Relaxed structures: W3MoS8

A uniaxial stress strained a sheet of W3MoS8 in its plane, at right angles to a shortest lattice vector. Positive strain is tensile. The atoms and the rest of the lattice relaxed, so that the only stress is the imposed one.

A sheet of W3MoS8, -2% uniaxial strain in its plane, at right angles to a shortest lattice vector, relaxed in PBEsol (GPAW):
12
Lattice="5.3382 -3.1594 0 0 6.3188 0 0 0 16.1409" pbc="T T F"
S 3.561 0.001 6.497
S 0.892 1.581 6.497
S 3.559 3.161 6.496
S 0.892 4.74 6.497
W 4.444 -1.583 8.071
W 1.769 0.001 8.071
W 4.444 1.585 8.071
Mo 1.773 3.161 8.071
S 3.561 0.001 9.646
S 0.892 1.581 9.646
S 3.559 3.161 9.646
S 0.892 4.74 9.646

A sheet of W3MoS8, -1% uniaxial strain in its plane, at right angles to a shortest lattice vector, relaxed in PBEsol (GPAW):
12
Lattice="5.3927 -3.1517 0 0 6.3035 0 0 0 16.1409" pbc="T T F"
S 3.596 0.001 6.501
S 0.9 1.577 6.501
S 3.595 3.153 6.501
S 0.9 4.728 6.501
W 4.493 -1.579 8.071
W 1.789 0.001 8.071
W 4.493 1.581 8.071
Mo 1.794 3.153 8.071
S 3.596 0.001 9.641
S 0.9 1.577 9.641
S 3.595 3.153 9.641
S 0.9 4.728 9.641

A sheet of W3MoS8, +1% uniaxial strain in its plane, at right angles to a shortest lattice vector, relaxed in PBEsol (GPAW):
12
Lattice="5.5016 -3.1385 0 0 6.277 0 0 0 16.1409" pbc="T T F"
S 3.666 0.001 6.51
S 0.915 1.571 6.51
S 3.666 3.14 6.51
S 0.915 4.709 6.51
W 4.589 -1.572 8.071
W 1.83 0.001 8.071
W 4.589 1.575 8.071
Mo 1.835 3.14 8.071
S 3.666 0.001 9.632
S 0.915 1.571 9.633
S 3.666 3.14 9.632
S 0.915 4.709 9.633

A sheet of W3MoS8, +2% uniaxial strain in its plane, at right angles to a shortest lattice vector, relaxed in PBEsol (GPAW):
12
Lattice="5.5561 -3.1325 0 0 6.2649 0 0 0 16.1409" pbc="T T F"
S 3.7 0.001 6.515
S 0.922 1.568 6.514
S 3.702 3.134 6.514
S 0.922 4.7 6.514
W 4.637 -1.569 8.071
W 1.851 0.001 8.071
W 4.637 1.572 8.071
Mo 1.856 3.134 8.071
S 3.7 0.001 9.627
S 0.922 1.568 9.628
S 3.702 3.134 9.628
S 0.922 4.7 9.628

A sheet of W3MoS8, +2% uniaxial strain in its plane, at right angles to a shortest lattice vector, other dimensions held, relaxed in PBEsol (GPAW):
12
Lattice="5.5561 -3.1449 0 0 6.2898 0 0 0 16.1409" pbc="T T F"
S 3.701 0.001 6.517
S 0.923 1.574 6.516
S 3.702 3.146 6.517
S 0.923 4.719 6.516
W 4.637 -1.576 8.071
W 1.85 0.001 8.071
W 4.637 1.578 8.071
Mo 1.855 3.146 8.071
S 3.701 0.001 9.625
S 0.923 1.574 9.626
S 3.702 3.146 9.626
S 0.923 4.719 9.626
